Relaxed structures: InGaNAs

One point defect at a time was put into InGaNAs: N vacancy; In-on-Ga antisite. The perfect cell has 36 atoms. Its lattice was held, and the atoms relaxed.

InGaNAs (P3m1), relaxed in PBE+D3(BJ) (CP2K):
{"group": "P3m1", "cell": {"a": 3.658, "c": 6.632}, "sites": [["As", "1a", 0, 0, 0.1571], ["Ga", "1a", 0, 0, 0.538], ["In", "1b", "1/3", "2/3", 0.9374], ["N", "1b", "1/3", "2/3", 0.6075]]}

A neutral N vacancy in InGaNAs (P3m1), 36-atom cell, relaxed in PBEsol (VASP):
{"group": "R3m", "cell": {"a": 10.869, "c": 19.732}, "sites": [["As", "9b", 0.0761, 0.1522, 0.9543], ["As", "9b", 0.0793, 0.5397, 0.2673], ["As", "9b", 0.0848, 0.5424, 0.9462], ["Ga", "9b", 0.067, 0.5335, 0.3973], ["Ga", "9b", 0.1073, 0.2146, 0.4041], ["Ga", "9b", 0.1083, 0.2166, 0.0769], ["In", "3a", 0, 0, 0.2224], ["In", "3a", 0, 0, 0.546], ["In", "3a", 0, 0, 0.7606], ["In", "18c", 0.005, 0.3669, 0.5334], ["N", "3a", 0, 0, 0.1107], ["N", "3a", 0, 0, 0.432], ["N", "18c", 0.0049, 0.3499, 0.7586]]}

A neutral In-on-Ga antisite in InGaNAs (P3m1), 36-atom cell, relaxed in PBEsol (VASP):
{"group": "R3m", "cell": {"a": 10.869, "c": 19.732}, "sites": [["As", "3a", 0, 0, 0.0516], ["As", "3a", 0, 0, 0.3869], ["As", "3a", 0, 0, 0.7117], ["As", "18c", 0.0004, 0.3361, 0.7197], ["Ga", "3a", 0, 0, 0.1792], ["Ga", "3a", 0, 0, 0.5141], ["Ga", "18c", 0.0055, 0.3364, 0.1798], ["In", "3a", 0, 0, 0.8458], ["In", "9b", 0.2186, 0.4371, 0.3125], ["In", "9b", 0.2205, 0.1103, 0.3113], ["In", "9b", 0.2213, 0.4426, 0.6458], ["N", "9b", 0.2109, 0.4217, 0.5369], ["N", "9b", 0.221, 0.442, 0.203], ["N", "9b", 0.2214, 0.4428, 0.8685]]}

A neutral In-on-Ga antisite in InGaNAs (P3m1), 36-atom cell, relaxed in PBE+D3(BJ) (CP2K):
{"group": "R3m", "cell": {"a": 10.974, "c": 19.895}, "sites": [["As", "3a", 0, 0, 0.0511], ["As", "3a", 0, 0, 0.3869], ["As", "3a", 0, 0, 0.7118], ["As", "18c", 0.0002, 0.336, 0.7196], ["Ga", "3a", 0, 0, 0.1785], ["Ga", "3a", 0, 0, 0.5142], ["Ga", "18c", 0.0051, 0.336, 0.1795], ["In", "3a", 0, 0, 0.8458], ["In", "9b", 0.2188, 0.4375, 0.3128], ["In", "9b", 0.2203, 0.1102, 0.3116], ["In", "9b", 0.221, 0.442, 0.6461], ["N", "9b", 0.211, 0.4221, 0.5369], ["N", "9b", 0.2206, 0.4412, 0.203], ["N", "9b", 0.2212, 0.4424, 0.8685]]}
